Relaxed structures: MnPtS4

Sheets with different numbers of (100) layers were taken from layered MnPtS4, stacked as in the bulk. Indices refer to the conventional cell of the ordered crystal (P2/m). On the hexagonal axes of the simpler crystal in which Mn and Pt aren't told apart, (100) is of the type {0001}. Each sheet stands free in vacuum, and its atoms and in-plane lattice relaxed.

A sheet of MnPtS4 (P2/m), 1 layer, spin-polarized, relaxed in rev-vdW-DF2 (VASP):
6
Lattice="3.4386 0 0 0 5.9232 0 0 0 15.5433" pbc="T T F"
S 1.719 1.022 6.467
S 0 3.906 6.474
Pt 0 0 7.772
Mn 1.719 2.961 7.772
S 0 2.017 9.07
S 1.719 4.901 9.076

A sheet of MnPtS4 (P2/m), 2 layers, spin-polarized, relaxed in rev-vdW-DF2 (VASP):
12
Lattice="3.4486 0 0 0 5.9462 0 0 0 20.6611" pbc="T T F"
S 1.724 1.016 6.362
S 0 3.914 6.372
Mn 1.724 2.958 7.665
Pt 0 5.937 7.67
S 0 2.017 8.954
S 1.724 4.907 8.956
S 1.724 1.037 11.705
S 0 3.928 11.707
Pt 0 0.008 12.992
Mn 1.724 2.987 12.996
S 0 2.03 14.289
S 1.724 4.929 14.299
